Relaxed structures: RuO2

In RuO2, one Ru atom in 8 was replaced by Al, Ga or Nb. All runs used one cell of 24 atoms, in which the atoms and the lattice relaxed.

RuO2 (Pa-3), relaxed in optPBE-vdW (VASP):
{"group": "Pa-3", "cell": {"a": 4.892}, "sites": [["O", "8c", 0.149, 0.149, 0.149], ["Ru", "4b", 0, 0, 0.5]]}

RuO2 (Pa-3), relaxed in r2SCAN+D3(BJ)-ATM (our DFT code):
{"group": "Pa-3", "cell": {"a": 4.832}, "sites": [["O", "8c", 0.149, 0.149, 0.149], ["Ru", "4b", 0, 0, 0.5]]}

Al substituting for Ru in RuO2 (Pa-3), 1 in 8, relaxed in r2SCAN (our DFT code):
{"group": "R-3", "cell": {"a": 6.819, "c": 16.665}, "sites": [["Al", "3a", 0, 0, 0], ["O", "6c", 0, 0, 0.1761], ["O", "6c", 0, 0, 0.3246], ["O", "18f", 0.0314, 0.2654, 0.4413], ["O", "18f", 0.0335, 0.2644, 0.9422], ["Ru", "3b", 0, 0, 0.5], ["Ru", "9d", 0, 0.5, 0.5], ["Ru", "9e", 0, 0.5, 0]]}

Al substituting for Ru in RuO2 (Pa-3), 1 in 8, relaxed in PBEsol (our DFT code):
{"group": "R-3", "cell": {"a": 6.793, "c": 16.607}, "sites": [["Al", "3a", 0, 0, 0], ["O", "6c", 0, 0, 0.176], ["O", "6c", 0, 0, 0.3246], ["O", "18f", 0.0308, 0.7656, 0.4412], ["O", "18f", 0.0335, 0.7681, 0.9421], ["Ru", "3b", 0, 0, 0.5], ["Ru", "9d", 0, 0.5, 0.5], ["Ru", "9e", 0, 0.5, 0]]}

Al substituting for Ru in RuO2 (Pa-3), 1 in 8, relaxed in optPBE-vdW (VASP):
{"group": "R-3", "cell": {"a": 6.893, "c": 16.856}, "sites": [["Al", "3a", 0, 0, 0], ["O", "6c", 0, 0, 0.1762], ["O", "6c", 0, 0, 0.3245], ["O", "18f", 0.0311, 0.2652, 0.4413], ["O", "18f", 0.0333, 0.264, 0.9422], ["Ru", "3b", 0, 0, 0.5], ["Ru", "9d", 0, 0.5, 0.5], ["Ru", "9e", 0, 0.5, 0]]}

Al substituting for Ru in RuO2 (Pa-3), 1 in 8, relaxed in r2SCAN+D3(BJ)-ATM (our DFT code):
{"group": "R-3", "cell": {"a": 6.809, "c": 16.643}, "sites": [["Al", "3a", 0, 0, 0], ["O", "6c", 0, 0, 0.1762], ["O", "6c", 0, 0, 0.3246], ["O", "18f", 0.0313, 0.7659, 0.4413], ["O", "18f", 0.0333, 0.7692, 0.9422], ["Ru", "3b", 0, 0, 0.5], ["Ru", "9d", 0, 0.5, 0.5], ["Ru", "9e", 0, 0.5, 0]]}

Al substituting for Ru in RuO2 (Pa-3), 1 in 8, relaxed in HSE06 (our DFT code):
{"group": "R-3", "cell": {"a": 6.784, "c": 16.506}, "sites": [["Al", "3a", 0, 0, 0], ["O", "6c", 0, 0, 0.1763], ["O", "6c", 0, 0, 0.3241], ["O", "18f", 0.0295, 0.2644, 0.4412], ["O", "18f", 0.0323, 0.2653, 0.9417], ["Ru", "3b", 0, 0, 0.5], ["Ru", "9d", 0, 0.5, 0.5], ["Ru", "9e", 0, 0.5, 0]]}

Ga substituting for Ru in RuO2 (Pa-3), 1 in 8, relaxed in r2SCAN (our DFT code):
{"group": "R-3", "cell": {"a": 6.853, "c": 16.687}, "sites": [["Ga", "3a", 0, 0, 0], ["O", "6c", 0, 0, 0.1751], ["O", "6c", 0, 0, 0.325], ["O", "18f", 0.0298, 0.2653, 0.4413], ["O", "18f", 0.0338, 0.271, 0.9411], ["Ru", "3b", 0, 0, 0.5], ["Ru", "9d", 0, 0.5, 0.5], ["Ru", "9e", 0, 0.5, 0]]}

Ga substituting for Ru in RuO2 (Pa-3), 1 in 8, relaxed in PBEsol (our DFT code):
{"group": "R-3", "cell": {"a": 6.827, "c": 16.634}, "sites": [["Ga", "3a", 0, 0, 0], ["O", "6c", 0, 0, 0.175], ["O", "6c", 0, 0, 0.325], ["O", "18f", 0.0292, 0.2649, 0.4413], ["O", "18f", 0.0337, 0.272, 0.9409], ["Ru", "3b", 0, 0, 0.5], ["Ru", "9d", 0, 0.5, 0.5], ["Ru", "9e", 0, 0.5, 0]]}

Ga substituting for Ru in RuO2 (Pa-3), 1 in 8, relaxed in optPBE-vdW (VASP):
{"group": "R-3", "cell": {"a": 6.934, "c": 16.884}, "sites": [["Ga", "3a", 0, 0, 0], ["O", "6c", 0, 0, 0.175], ["O", "6c", 0, 0, 0.325], ["O", "18f", 0.0292, 0.265, 0.4413], ["O", "18f", 0.0336, 0.2718, 0.941], ["Ru", "3b", 0, 0, 0.5], ["Ru", "9d", 0, 0.5, 0.5], ["Ru", "9e", 0, 0.5, 0]]}

Ga substituting for Ru in RuO2 (Pa-3), 1 in 8, relaxed in r2SCAN+D3(BJ)-ATM (our DFT code):
{"group": "R-3", "cell": {"a": 6.843, "c": 16.666}, "sites": [["Ga", "3a", 0, 0, 0], ["O", "6c", 0, 0, 0.1751], ["O", "6c", 0, 0, 0.3249], ["O", "18f", 0.0297, 0.7645, 0.4413], ["O", "18f", 0.0336, 0.7628, 0.9412], ["Ru", "3b", 0, 0, 0.5], ["Ru", "9d", 0, 0.5, 0.5], ["Ru", "9e", 0, 0.5, 0]]}

Ga substituting for Ru in RuO2 (Pa-3), 1 in 8, relaxed in HSE06 (our DFT code):
{"group": "R-3", "cell": {"a": 6.815, "c": 16.546}, "sites": [["Ga", "3a", 0, 0, 0], ["O", "6c", 0, 0, 0.1752], ["O", "6c", 0, 0, 0.3246], ["O", "18f", 0.0281, 0.2644, 0.4412], ["O", "18f", 0.0324, 0.2718, 0.9407], ["Ru", "3b", 0, 0, 0.5], ["Ru", "9d", 0, 0.5, 0.5], ["Ru", "9e", 0, 0.5, 0]]}

Nb substituting for Ru in RuO2 (Pa-3), 1 in 8, relaxed in r2SCAN (our DFT code):
{"group": "R3", "cell": {"a": 6.934, "c": 16.627}, "sites": [["Nb", "3a", 0, 0, 0.978], ["O", "3a", 0, 0, 0.1711], ["O", "3a", 0, 0, 0.325], ["O", "3a", 0, 0, 0.6768], ["O", "3a", 0, 0, 0.8395], ["O", "9b", 0.0335, 0.7521, 0.9408], ["O", "9b", 0.0342, 0.7671, 0.4416], ["O", "9b", 0.098, 0.3971, 0.2242], ["O", "9b", 0.1057, 0.4075, 0.722], ["Ru", "3a", 0, 0, 0.4998], ["Ru", "9b", 0.1596, 0.3341, 0.3345], ["Ru", "9b", 0.1717, 0.8274, 0.8312]]}

Nb substituting for Ru in RuO2 (Pa-3), 1 in 8, relaxed in PBEsol (our DFT code):
{"group": "R3", "cell": {"a": 6.899, "c": 16.558}, "sites": [["Nb", "3a", 0, 0, 0.0207], ["O", "3a", 0, 0, 0.161], ["O", "3a", 0, 0, 0.323], ["O", "3a", 0, 0, 0.6746], ["O", "3a", 0, 0, 0.828], ["O", "9b", 0.0317, 0.2589, 0.944], ["O", "9b", 0.0332, 0.2689, 0.4421], ["O", "9b", 0.0838, 0.6995, 0.7256], ["O", "9b", 0.1003, 0.7005, 0.2247], ["Ru", "3a", 0, 0, 0.4999], ["Ru", "9b", 0.0008, 0.4927, 0.9986], ["Ru", "9b", 0.0099, 0.5057, 0.5014]]}

Nb substituting for Ru in RuO2 (Pa-3), 1 in 8, relaxed in optPBE-vdW (VASP):
{"group": "R3", "cell": {"a": 7.005, "c": 16.817}, "sites": [["Nb", "3a", 0, 0, 0.0206], ["O", "3a", 0, 0, 0.1606], ["O", "3a", 0, 0, 0.3229], ["O", "3a", 0, 0, 0.6747], ["O", "3a", 0, 0, 0.8282], ["O", "9b", 0.0313, 0.2589, 0.9442], ["O", "9b", 0.0338, 0.2692, 0.442], ["O", "9b", 0.0859, 0.6995, 0.7254], ["O", "9b", 0.1002, 0.7007, 0.2247], ["Ru", "3a", 0, 0, 0.4999], ["Ru", "9b", 0.0008, 0.4931, 0.9986], ["Ru", "9b", 0.0102, 0.5055, 0.5016]]}

Nb substituting for Ru in RuO2 (Pa-3), 1 in 8, relaxed in r2SCAN+D3(BJ)-ATM (our DFT code):
{"group": "R3", "cell": {"a": 6.924, "c": 16.606}, "sites": [["Nb", "3a", 0, 0, 0.9799], ["O", "3a", 0, 0, 0.1729], ["O", "3a", 0, 0, 0.3267], ["O", "3a", 0, 0, 0.6786], ["O", "3a", 0, 0, 0.8411], ["O", "9b", 0.0333, 0.7519, 0.9426], ["O", "9b", 0.0341, 0.7671, 0.4434], ["O", "9b", 0.0978, 0.3973, 0.226], ["O", "9b", 0.1058, 0.4078, 0.7238], ["Ru", "3a", 0, 0, 0.5015], ["Ru", "9b", 0.1595, 0.3341, 0.3363], ["Ru", "9b", 0.1715, 0.8274, 0.833]]}

Nb substituting for Ru in RuO2 (Pa-3), 1 in 8, relaxed in HSE06 (our DFT code):
{"group": "R3", "cell": {"a": 6.899, "c": 16.481}, "sites": [["Nb", "3a", 0, 0, 0.0227], ["O", "3a", 0, 0, 0.1587], ["O", "3a", 0, 0, 0.3222], ["O", "3a", 0, 0, 0.6751], ["O", "3a", 0, 0, 0.8289], ["O", "9b", 0.0291, 0.2593, 0.9442], ["O", "9b", 0.0342, 0.2694, 0.4417], ["O", "9b", 0.0853, 0.6989, 0.7253], ["O", "9b", 0.0998, 0.6998, 0.2249], ["Ru", "3a", 0, 0, 0.4996], ["Ru", "9b", 0.0009, 0.4931, 0.9983], ["Ru", "9b", 0.0126, 0.5063, 0.5019]]}
